Relaxed structures: CoFe

In CoFe, one Fe atom in 16 was replaced by Ge, In or Pb. All runs used one cell of 32 atoms, in which the atoms and the lattice relaxed.

Ge substituting for Fe in CoFe (Pm-3m), 1 in 16, spin-polarized, relaxed in PBEsol:
{"group": "Fm-3m", "cell": {"a": 11.214}, "sites": [["Co", "32f", 0.1252, 0.1252, 0.3748], ["Co", "32f", 0.1256, 0.1256, 0.1256], ["Fe", "4b", 0, 0, 0.5], ["Fe", "8c", 0.25, 0.25, 0.25], ["Fe", "24d", 0, 0.25, 0.25], ["Fe", "24e", 0, 0, 0.2519], ["Ge", "4a", 0, 0, 0]]}

Ge substituting for Fe in CoFe (Pm-3m), 1 in 16, spin-polarized, relaxed in r2SCAN:
{"group": "Fm-3m", "cell": {"a": 11.365}, "sites": [["Co", "32f", 0.1249, 0.1249, 0.3751], ["Co", "32f", 0.1262, 0.1262, 0.1262], ["Fe", "4b", 0, 0, 0.5], ["Fe", "8c", 0.25, 0.25, 0.25], ["Fe", "24d", 0, 0.25, 0.25], ["Fe", "24e", 0, 0, 0.2501], ["Ge", "4a", 0, 0, 0]]}

In substituting for Fe in CoFe (Pm-3m), 1 in 16, spin-polarized, relaxed in PBEsol:
{"group": "Fm-3m", "cell": {"a": 11.282}, "sites": [["Co", "32f", 0.1246, 0.1246, 0.3754], ["Co", "32f", 0.1298, 0.1298, 0.1298], ["Fe", "4b", 0, 0, 0.5], ["Fe", "8c", 0.25, 0.25, 0.25], ["Fe", "24d", 0, 0.25, 0.25], ["Fe", "24e", 0, 0, 0.2518], ["In", "4a", 0, 0, 0]]}

In substituting for Fe in CoFe (Pm-3m), 1 in 16, spin-polarized, relaxed in r2SCAN:
{"group": "Fm-3m", "cell": {"a": 11.431}, "sites": [["Co", "32f", 0.1244, 0.1244, 0.3756], ["Co", "32f", 0.1297, 0.1297, 0.1297], ["Fe", "4b", 0, 0, 0.5], ["Fe", "8c", 0.25, 0.25, 0.25], ["Fe", "24d", 0, 0.25, 0.25], ["Fe", "24e", 0, 0, 0.2511], ["In", "4a", 0, 0, 0]]}

Pb substituting for Fe in CoFe (Pm-3m), 1 in 16, spin-polarized, relaxed in PBEsol:
{"group": "Fm-3m", "cell": {"a": 11.31}, "sites": [["Co", "32f", 0.1248, 0.1248, 0.3752], ["Co", "32f", 0.1308, 0.1308, 0.1308], ["Fe", "4b", 0, 0, 0.5], ["Fe", "8c", 0.25, 0.25, 0.25], ["Fe", "24d", 0, 0.25, 0.25], ["Fe", "24e", 0, 0, 0.2542], ["Pb", "4a", 0, 0, 0]]}

Pb substituting for Fe in CoFe (Pm-3m), 1 in 16, spin-polarized, relaxed in r2SCAN:
{"group": "Fm-3m", "cell": {"a": 11.468}, "sites": [["Co", "32f", 0.1245, 0.1245, 0.3755], ["Co", "32f", 0.1305, 0.1305, 0.1305], ["Fe", "4b", 0, 0, 0.5], ["Fe", "8c", 0.25, 0.25, 0.25], ["Fe", "24d", 0, 0.25, 0.25], ["Fe", "24e", 0, 0, 0.2531], ["Pb", "4a", 0, 0, 0]]}
